Relaxed structures: VAl3

In VAl3, one Al atom in 27 (site 1 of 2) was replaced by Sc or Zr. All runs used one cell of 36 atoms, in which the atoms and the lattice relaxed.

Sc substituting for Al (site 1 of 2) in VAl3 (I4/mmm), 1 in 27, relaxed in r2SCAN:
{"group": "I4/mmm", "cell": {"a": 11.321, "c": 8.243}, "sites": [["Al", "4d", 0, 0.5, 0.25], ["Al", "8h", 0.1662, 0.1662, 0.5], ["Al", "8i", 0, 0.3327, 0], ["Al", "16k", 0.1664, 0.3336, 0.25], ["Al", "16n", 0, 0.1691, 0.2509], ["Sc", "2a", 0, 0, 0], ["V", "2b", 0, 0, 0.5], ["V", "8h", 0.1727, 0.1727, 0], ["V", "8j", 0, 0.3333, 0.5]]}

Sc substituting for Al (site 1 of 2) in VAl3 (I4/mmm), 1 in 27, relaxed in PBEsol:
{"group": "I4/mmm", "cell": {"a": 11.298, "c": 8.241}, "sites": [["Al", "4d", 0, 0.5, 0.25], ["Al", "8h", 0.166, 0.166, 0], ["Al", "8j", 0, 0.3327, 0.5], ["Al", "16k", 0.1664, 0.3336, 0.25], ["Al", "16n", 0, 0.1689, 0.2498], ["Sc", "2b", 0, 0, 0.5], ["V", "2a", 0, 0, 0], ["V", "8h", 0.1727, 0.1727, 0.5], ["V", "8i", 0, 0.3333, 0]]}

Sc substituting for Al (site 1 of 2) in VAl3 (I4/mmm), 1 in 27, relaxed in HSE06:
{"group": "I4/mmm", "cell": {"a": 11.291, "c": 8.252}, "sites": [["Al", "4d", 0, 0.5, 0.25], ["Al", "8h", 0.1663, 0.1663, 0], ["Al", "8j", 0, 0.3331, 0.5], ["Al", "16k", 0.1664, 0.3336, 0.25], ["Al", "16n", 0, 0.1689, 0.2493], ["Sc", "2b", 0, 0, 0.5], ["V", "2a", 0, 0, 0], ["V", "8h", 0.1727, 0.1727, 0.5], ["V", "8i", 0, 0.3331, 0]]}

Sc substituting for Al (site 1 of 2) in VAl3 (I4/mmm), 1 in 27, relaxed in HSEsol:
{"group": "I4/mmm", "cell": {"a": 11.225, "c": 8.204}, "sites": [["Al", "4d", 0, 0.5, 0.25], ["Al", "8h", 0.1663, 0.1663, 0], ["Al", "8j", 0, 0.333, 0.5], ["Al", "16k", 0.1664, 0.3336, 0.25], ["Al", "16n", 0, 0.1689, 0.2495], ["Sc", "2b", 0, 0, 0.5], ["V", "2a", 0, 0, 0], ["V", "8h", 0.1726, 0.1726, 0.5], ["V", "8i", 0, 0.3331, 0]]}

Zr substituting for Al (site 1 of 2) in VAl3 (I4/mmm), 1 in 27, relaxed in r2SCAN:
{"group": "I4/mmm", "cell": {"a": 11.345, "c": 8.237}, "sites": [["Al", "4d", 0, 0.5, 0.25], ["Al", "8h", 0.1661, 0.1661, 0.5], ["Al", "8i", 0, 0.3322, 0], ["Al", "16k", 0.1667, 0.3333, 0.25], ["Al", "16n", 0, 0.1702, 0.2513], ["V", "2b", 0, 0, 0.5], ["V", "8h", 0.173, 0.173, 0], ["V", "8j", 0, 0.3331, 0.5], ["Zr", "2a", 0, 0, 0]]}

Zr substituting for Al (site 1 of 2) in VAl3 (I4/mmm), 1 in 27, relaxed in PBEsol:
{"group": "I4/mmm", "cell": {"a": 11.32, "c": 8.236}, "sites": [["Al", "4d", 0, 0.5, 0.25], ["Al", "8h", 0.1659, 0.1659, 0.5], ["Al", "8i", 0, 0.3322, 0], ["Al", "16k", 0.1667, 0.3333, 0.25], ["Al", "16n", 0, 0.1699, 0.2507], ["V", "2b", 0, 0, 0.5], ["V", "8h", 0.1729, 0.1729, 0], ["V", "8j", 0, 0.333, 0.5], ["Zr", "2a", 0, 0, 0]]}

Zr substituting for Al (site 1 of 2) in VAl3 (I4/mmm), 1 in 27, relaxed in HSE06:
{"group": "I4/mmm", "cell": {"a": 11.319, "c": 8.238}, "sites": [["Al", "4d", 0, 0.5, 0.25], ["Al", "8h", 0.1662, 0.1662, 0.5], ["Al", "8i", 0, 0.3332, 0], ["Al", "16k", 0.1667, 0.3333, 0.25], ["Al", "16n", 0, 0.1699, 0.2509], ["V", "2b", 0, 0, 0.5], ["V", "8h", 0.1729, 0.1729, 0], ["V", "8j", 0, 0.3329, 0.5], ["Zr", "2a", 0, 0, 0]]}

Zr substituting for Al (site 1 of 2) in VAl3 (I4/mmm), 1 in 27, relaxed in HSEsol:
{"group": "I4/mmm", "cell": {"a": 11.253, "c": 8.192}, "sites": [["Al", "4d", 0, 0.5, 0.25], ["Al", "8h", 0.1662, 0.1662, 0.5], ["Al", "8i", 0, 0.333, 0], ["Al", "16k", 0.1667, 0.3333, 0.25], ["Al", "16n", 0, 0.1698, 0.2509], ["V", "2b", 0, 0, 0.5], ["V", "8h", 0.1728, 0.1728, 0], ["V", "8j", 0, 0.3329, 0.5], ["Zr", "2a", 0, 0, 0]]}
